Orthorhombic Cu2Ta2P3Cl3 from first principles

Cu2Ta2P3Cl3 was built from Ag2Ta2P3Cl3 (Amm2; itself made from AgTaS3 by substitution) by replacing Ag by Cu.

VASP relaxed the cell in PBE, with PBE PAW potentials (P, Cl, Cu, Ta_pv), a 520 eV cutoff, Gaussian smearing of 0.1 eV. A copy was also relaxed with the machine-learned potential MACE-MPA-0.

Computing times, on virtual CPUs of a shared server
Method | k-points | One run
PBE (VASP) | 10×10×4 | 3.5 min on 4 CPUs
MACE-MPA-0 | n/a | under 1 s on 1 CPU
One run is the wall time to compute the 10-atom cell from scratch, at fixed geometry with those k-points, plus any analysis of its bands, orbitals and charges, which differs between methods.

A machine-learned potential finds that this structure, once disturbed, distorts and gains at least 18 meV per atom. The density of states is a broadened average over interpolated bands, and can be 20% or more from the value at the Fermi level itself. The formation energy's elemental references include orthorhombic P.

The crystal is orthorhombic (Amm2). Its primitive cell in extended XYZ format, in Å:
10
Lattice="0 3.2363 0 0 -1.6181 -6.4875 -8.6535 0 0" pbc="T T T"
P -6.034 0 -4.454
P -2.619 0 -4.454
P -4.327 0 -1.436
Cl -7.241 1.618 -2.107
Cl -1.412 1.618 -2.107
Cl 0 1.618 -5.411
Cu -3.066 1.618 -6.031
Cu -5.588 1.618 -6.031
Ta -4.327 1.618 -3.361
Ta 0 0 -3.535

Property | PBE | MACE-MPA-0
Formation energy (eV/atom) | −0.396 | −0.450
Volume per atom (Å³) | 18.17 | 18.25
Density of states at E_F (states/eV per atom) | 0.48 | n/a

It has no band gap in PBE, and the states at the Fermi level are mainly Ta d, P p and Cu d.

At 0 K, MACE-MPA-0 finds almost no stiffness against one strain.